Relaxed structures: In6Te2Se3S

Sheets with different numbers of layers were taken from layered In6Te2Se3S, stacked as in the bulk. Each sheet stands free in vacuum, and its atoms and in-plane lattice relaxed.

In6Te2Se3S (Cm), relaxed in r2SCAN+D3(BJ) (VASP):
{"group": "Cm", "cell": {"a": 20.786, "b": 4.095, "c": 10.045, "beta": 117.45}, "sites": [["In", "2a", 0.0889, 0.5, 0.5037], ["In", "2a", 0.1695, 0.5, 0.347], ["In", "2a", 0.2622, 0, 0.8586], ["In", "2a", 0.3332, 0, 0.6806], ["In", "2a", 0.4231, 0.5, 0.1746], ["In", "2a", 0.4965, 0.5, 0.0023], ["S", "2a", 0.2862, 0.5, 0.0296], ["Se", "2a", 0.2578, 0, 0.3852], ["Se", "2a", 0.4191, 0.5, 0.7058], ["Se", "2a", 0.4445, 0, 0.3587], ["Te", "2a", 0.095, 0.5, 0.0309], ["Te", "2a", 0.1087, 0, 0.7115]]}

In6Te2Se3S (Cm), relaxed in PBE+D3(BJ) (GPAW):
{"group": "Cm", "cell": {"a": 20.449, "b": 4.091, "c": 9.821, "beta": 116.1}, "sites": [["In", "2a", 0.0888, 0.5, 0.5048], ["In", "2a", 0.1709, 0.5, 0.3432], ["In", "2a", 0.2614, 0, 0.8615], ["In", "2a", 0.3338, 0, 0.6776], ["In", "2a", 0.4218, 0.5, 0.1791], ["In", "2a", 0.4964, 0.5, 0.0009], ["S", "2a", 0.2839, 0.5, 0.0364], ["Se", "2a", 0.2604, 0, 0.3775], ["Se", "2a", 0.4212, 0.5, 0.6996], ["Se", "2a", 0.4431, 0, 0.3679], ["Te", "2a", 0.0959, 0.5, 0.024], ["Te", "2a", 0.107, 0, 0.7162]]}

A sheet of In6Te2Se3S (Cm), 1 layer, relaxed in r2SCAN+D3(BJ) (VASP):
12
Lattice="10.7766 -0.009 0 -0.7753 4.0228 0 0 0 18.716" pbc="T T F"
Te 9.186 1.77 6.459
Se 2.339 0.451 6.738
Se 5.298 3.107 6.799
In 0.02 0.004 7.933
In 6.854 1.321 8.001
In 3.01 2.666 8.034
In 0.004 0.001 10.717
In 6.946 1.339 10.789
In 2.941 2.653 10.821
S 2.217 0.427 11.866
Se 9.284 1.789 11.975
Te 5.33 3.113 12.278

A sheet of In6Te2Se3S (Cm), 1 layer, relaxed in PBE+D3(BJ) (GPAW):
12
Lattice="10.7575 -0.0088 0 -0.7739 4.0152 0 0 0 18.716" pbc="T T F"
Te 9.172 1.768 6.444
Se 2.33 0.449 6.711
Se 5.29 3.102 6.768
In 0.017 0.003 7.941
In 6.844 1.319 7.998
In 3.004 2.661 8.033
In 0.003 0 10.723
In 6.933 1.336 10.783
In 2.941 2.649 10.819
S 2.217 0.427 11.89
Se 9.263 1.785 12.007
Te 5.323 3.108 12.294

A sheet of In6Te2Se3S (Cm), 2 layers, relaxed in r2SCAN+D3(BJ) (VASP):
24
Lattice="10.7901 -0.0064 0 -0.7753 4.0226 0 0 0 27.255" pbc="T T F"
Te 9.215 1.776 6.353
Se 2.326 0.448 6.652
Se 5.283 3.104 6.691
In 0.01 0.002 7.856
In 6.867 1.324 7.862
In 2.999 2.664 7.943
In 6.985 1.346 10.639
In 10.011 4.016 10.648
In 2.928 2.65 10.731
S 2.212 0.426 11.794
Se 9.283 1.789 11.901
Te 5.359 3.119 12.105
Te 4.352 0.839 15.152
Se 0.48 2.178 15.411
Se 7.528 3.537 15.366
In 2.002 0.386 16.649
In 5.221 3.092 16.592
In 8.987 1.732 16.653
In 2.11 0.407 19.436
In 8.912 1.718 19.447
In 5.197 3.088 19.37
S 7.416 3.515 20.501
Se 4.457 0.859 20.611
Te 0.499 2.182 20.927

A sheet of In6Te2Se3S (Cm), 2 layers, relaxed in PBE+D3(BJ) (GPAW):
24
Lattice="10.7776 -0.0049 0 -0.7739 4.0151 0 0 0 27.255" pbc="T T F"
Te 9.213 1.776 6.441
Se 2.315 0.446 6.736
Se 5.27 3.098 6.761
In 0.004 0.001 7.976
In 6.862 1.323 7.951
In 2.992 2.659 8.052
In 6.975 1.344 10.723
In 2.922 2.645 10.838
In 9.991 4.008 10.766
S 2.205 0.425 11.928
Se 9.257 1.784 12.04
Te 5.356 3.114 12.209
Te 4.352 0.839 15.042
Se 7.522 3.532 15.235
Se 0.488 2.176 15.27
In 2.002 0.386 16.543
In 8.986 1.732 16.544
In 5.221 3.088 16.5
In 2.105 0.406 19.327
In 8.911 1.717 19.337
In 5.193 3.083 19.275
S 7.417 3.512 20.418
Se 4.447 0.857 20.538
Te 0.501 2.179 20.84
